Relaxed structures: GeSi9

In GeSi9, one Si atom in 27 (site 1 of 9) was replaced by Al, Ga or In. All runs used one cell of 30 atoms, in which the atoms and the lattice relaxed.

Al substituting for Si (site 1 of 9) in GeSi9 (Cm), 1 in 27, relaxed in PBEsol (VASP):
30
Lattice="-6.422 -5.7887 -0.0134 6.422 -5.7887 0.0134 -4.6533 0 8.2476" pbc="T T T"
Si 2.282 -7.73 0.389
Si -4.099 -5.789 0.398
Si 2.282 -3.847 0.389
Ge -1.782 -9.651 0.83
Ge -1.742 -5.789 0.83
Ge -1.782 -1.926 0.83
Si -1.158 -7.733 2.102
Si -7.546 -5.789 2.084
Si -1.158 -3.844 2.102
Si 1.152 -7.768 2.447
Si 1.152 -3.809 2.447
Si -5.227 -5.789 2.467
Si -4.65 -7.716 3.696
Al 1.778 -5.789 3.715
Si -4.65 -3.862 3.696
Si -2.328 -7.719 4.149
Si -8.684 -5.789 4.132
Si -2.328 -3.858 4.149
Si -1.704 -9.649 5.362
Si -1.753 -5.789 5.392
Si -1.704 -1.928 5.362
Si -5.809 -7.74 5.76
Si 0.556 -5.789 5.821
Si -5.809 -3.838 5.76
Si -5.225 -9.66 7.002
Si -5.248 -5.789 6.969
Si -5.225 -1.918 7.002
Si -2.899 -9.665 7.399
Si -2.947 -5.789 7.422
Si -2.899 -1.912 7.399

Ga substituting for Si (site 1 of 9) in GeSi9 (Cm), 1 in 27, relaxed in PBEsol (VASP):
30
Lattice="-6.4102 -5.7838 -0.0122 6.4102 -5.7838 0.0122 -4.6462 0 8.234" pbc="T T T"
Si 2.279 -7.721 0.4
Si -4.098 -5.784 0.398
Si 2.279 -3.846 0.4
Ge -1.773 -9.643 0.827
Ge -1.74 -5.784 0.829
Ge -1.773 -1.924 0.827
Si -1.148 -7.724 2.099
Si -7.543 -5.784 2.088
Si -1.148 -3.844 2.099
Si 1.162 -7.73 2.466
Si -5.223 -5.784 2.466
Si 1.162 -3.838 2.466
Si -4.644 -7.714 3.687
Ga 1.774 -5.784 3.707
Si -4.644 -3.854 3.687
Si -2.324 -7.713 4.14
Si -8.708 -5.784 4.124
Si -2.324 -3.855 4.14
Si -1.711 -9.645 5.351
Si -1.74 -5.784 5.377
Si -1.711 -1.923 5.351
Si -5.803 -7.729 5.747
Si -5.803 -3.839 5.747
Si 0.576 -5.784 5.776
Si -5.22 -9.654 6.98
Si -5.234 -5.784 6.958
Si -5.22 -1.914 6.98
Si -2.899 -9.652 7.392
Si -2.931 -5.784 7.411
Si -2.899 -1.916 7.392

In substituting for Si (site 1 of 9) in GeSi9 (Cm), 1 in 27, relaxed in PBEsol (VASP):
30
Lattice="-6.4466 -5.8026 -0.0138 6.4466 -5.8026 0.0138 -4.6708 0 8.275" pbc="T T T"
Si 2.287 -7.753 0.367
Si -4.099 -5.803 0.402
Si 2.287 -3.852 0.367
Ge -1.803 -9.674 0.838
Ge -1.743 -5.803 0.833
Ge -1.803 -1.931 0.838
Si -1.181 -7.756 2.107
Si -7.555 -5.803 2.074
Si -1.181 -3.849 2.107
Si 1.128 -7.862 2.401
Si 1.128 -3.743 2.401
Si -5.235 -5.803 2.469
Si -4.664 -7.725 3.714
In 1.79 -5.803 3.732
Si -4.664 -3.88 3.714
Si -2.335 -7.739 4.165
Si -8.621 -5.803 4.154
Si -2.335 -3.866 4.165
Si -1.692 -9.664 5.384
Si -1.782 -5.803 5.421
Si -1.692 -1.941 5.384
Si -5.824 -7.768 5.785
Si -5.824 -3.837 5.785
Si 0.51 -5.803 5.925
Si -5.239 -9.678 7.047
Si -5.28 -5.803 6.989
Si -5.239 -1.927 7.047
Si -2.903 -9.701 7.416
Si -2.983 -5.803 7.446
Si -2.903 -1.904 7.416
